HfSi2CGe2 (P3m1)

This crystal was modelled from SnSi2CGe2 (P3m1; itself made from SiGe by substitution) by replacing Sn by Hf.

How was it computed?
GPAW relaxed the cell in PBEsol, with GPAW's PBE PAW data sets, plane waves to 550 eV, Gaussian smearing of 0.1 eV.

Computing times, on virtual CPUs of a shared server
Method | k-points | One run
PBEsol (GPAW) | 11×11×4 | 2 min on 2 CPUs
One run is the wall time to compute the 6-atom cell from scratch, at fixed geometry with those k-points, plus any analysis of its bands, orbitals and charges, which differs between methods.

The cell's proportions changed by 44% as it relaxed. A machine-learned potential finds that this structure, once disturbed, distorts and gains at least 180 meV per atom. The density of states is a broadened average over interpolated bands, and can be 20% or more from the value at the Fermi level itself. The formation energy's elemental references include diamond-cubic C.

Where are the atoms?
The crystal is trigonal (P3m1). Its primitive cell in extended XYZ format, in Å:
6
Lattice="3.1262 0 0 -1.5631 2.7074 0 0 0 11.4779" pbc="T T T"
C 1.563 0.902 1.029
Si 0 0 0.416
Si 1.563 0.902 2.93
Ge 0 1.805 4.649
Ge 0 0 9.485
Hf 0 1.805 7.316

What does the calculation predict?
Method | Formation energy (eV/atom) | Volume per atom (Å³) | Density of states at E_F (states/eV per atom)
PBEsol | 0.149 | 16.19 | 0.40

It has no band gap in PBEsol. The machine-learned potential MACE-MPA-0 has no result, as it relaxes the parent to another structure.

What is known of its stability?
In PBEsol it is unstable against its elements.